Relaxed structures: Mg2CrCo3S8

In Mg2CrCo3S8, one Co atom in 6 was replaced by Zn or Sn. All runs used one cell of 28 atoms, in which the atoms and the lattice relaxed.

Zn substituting for Co in Mg2CrCo3S8 (R-3m), 1 in 6, spin-polarized, not the ground state, relaxed in r2SCAN:
{"group": "C2/m", "cell": {"a": 12.225, "b": 6.977, "c": 12.185, "beta": 109.41}, "sites": [["Co", "2a", 0, 0, 0], ["Co", "4e", 0.25, 0.25, 0], ["Co", "4f", 0.25, 0.25, 0.5], ["Cr", "4i", 0.2453, 0, 0.2478], ["Mg", "4i", 0.0619, 0.5, 0.1856], ["Mg", "4i", 0.0642, 0, 0.6905], ["S", "4i", 0.1336, 0, 0.9028], ["S", "4i", 0.1413, 0.5, 0.3977], ["S", "4i", 0.146, 0, 0.3891], ["S", "4i", 0.1495, 0.5, 0.8875], ["S", "8j", 0.1282, 0.2222, 0.1088], ["S", "8j", 0.1423, 0.2678, 0.6197], ["Zn", "2d", 0, 0.5, 0.5]]}

Zn substituting for Co in Mg2CrCo3S8 (R-3m), 1 in 6, spin-polarized, not the ground state, relaxed in PBEsol:
{"group": "C2/m", "cell": {"a": 12.11, "b": 6.934, "c": 12.022, "beta": 109.49}, "sites": [["Co", "2a", 0, 0, 0], ["Co", "4e", 0.25, 0.25, 0], ["Co", "4f", 0.25, 0.25, 0.5], ["Cr", "4i", 0.2472, 0, 0.2484], ["Mg", "4i", 0.0632, 0, 0.6911], ["Mg", "4i", 0.0635, 0.5, 0.186], ["S", "4i", 0.1347, 0, 0.9062], ["S", "4i", 0.1413, 0.5, 0.4009], ["S", "4i", 0.1493, 0, 0.3903], ["S", "4i", 0.1508, 0.5, 0.8888], ["S", "8j", 0.129, 0.2182, 0.1082], ["S", "8j", 0.1453, 0.2668, 0.6219], ["Zn", "2d", 0, 0.5, 0.5]]}

Zn substituting for Co in Mg2CrCo3S8 (R-3m), 1 in 6, spin-polarized, not the ground state, relaxed in r2SCAN+rVV10:
{"group": "C2/m", "cell": {"a": 12.188, "b": 6.952, "c": 12.148, "beta": 109.41}, "sites": [["Co", "2a", 0, 0, 0], ["Co", "4e", 0.25, 0.25, 0], ["Co", "4f", 0.25, 0.25, 0.5], ["Cr", "4i", 0.2453, 0, 0.2478], ["Mg", "4i", 0.0618, 0.5, 0.1858], ["Mg", "4i", 0.064, 0, 0.6907], ["S", "4i", 0.1335, 0, 0.9028], ["S", "4i", 0.1412, 0.5, 0.3977], ["S", "4i", 0.1459, 0, 0.3891], ["S", "4i", 0.1493, 0.5, 0.8874], ["S", "8j", 0.1281, 0.2226, 0.1088], ["S", "8j", 0.1422, 0.2675, 0.6197], ["Zn", "2d", 0, 0.5, 0.5]]}

Sn substituting for Co in Mg2CrCo3S8 (R-3m), 1 in 6, spin-polarized, not the ground state, relaxed in r2SCAN:
{"group": "C2/m", "cell": {"a": 12.298, "b": 7.064, "c": 12.179, "beta": 108.8}, "sites": [["Co", "2a", 0, 0, 0], ["Co", "4e", 0.25, 0.25, 0], ["Co", "4f", 0.25, 0.25, 0.5], ["Cr", "4i", 0.2417, 0, 0.245], ["Mg", "4i", 0.0573, 0.5, 0.1805], ["Mg", "4i", 0.0616, 0, 0.693], ["S", "4i", 0.1353, 0, 0.9036], ["S", "4i", 0.1425, 0.5, 0.3919], ["S", "4i", 0.144, 0, 0.3876], ["S", "4i", 0.1514, 0.5, 0.8892], ["S", "8j", 0.127, 0.2214, 0.1084], ["S", "8j", 0.145, 0.2643, 0.6234], ["Sn", "2d", 0, 0.5, 0.5]]}

Sn substituting for Co in Mg2CrCo3S8 (R-3m), 1 in 6, spin-polarized, not the ground state, relaxed in PBEsol (doubtful):
{"group": "C2/m", "cell": {"a": 12.226, "b": 6.975, "c": 12.038, "beta": 109.07}, "sites": [["Co", "2a", 0, 0, 0], ["Co", "4e", 0.25, 0.25, 0], ["Co", "4f", 0.25, 0.25, 0.5], ["Cr", "4i", 0.2403, 0, 0.2439], ["Mg", "4i", 0.0564, 0.5, 0.1795], ["Mg", "4i", 0.0604, 0, 0.6934], ["S", "4i", 0.1356, 0, 0.9065], ["S", "4i", 0.1474, 0.5, 0.3946], ["S", "4i", 0.1481, 0, 0.3897], ["S", "4i", 0.1542, 0.5, 0.8896], ["S", "8j", 0.1274, 0.2197, 0.1066], ["S", "8j", 0.1484, 0.2641, 0.6252], ["Sn", "2d", 0, 0.5, 0.5]]}

Sn substituting for Co in Mg2CrCo3S8 (R-3m), 1 in 6, spin-polarized, not the ground state, relaxed in r2SCAN+rVV10:
{"group": "C2/m", "cell": {"a": 12.266, "b": 7.036, "c": 12.138, "beta": 108.8}, "sites": [["Co", "2a", 0, 0, 0], ["Co", "4e", 0.25, 0.25, 0], ["Co", "4f", 0.25, 0.25, 0.5], ["Cr", "4i", 0.2417, 0, 0.245], ["Mg", "4i", 0.057, 0.5, 0.1806], ["Mg", "4i", 0.0612, 0, 0.6933], ["S", "4i", 0.1352, 0, 0.9035], ["S", "4i", 0.1427, 0.5, 0.3918], ["S", "4i", 0.144, 0, 0.3879], ["S", "4i", 0.1513, 0.5, 0.889], ["S", "8j", 0.1269, 0.2218, 0.1085], ["S", "8j", 0.1449, 0.2638, 0.6236], ["Sn", "2d", 0, 0.5, 0.5]]}
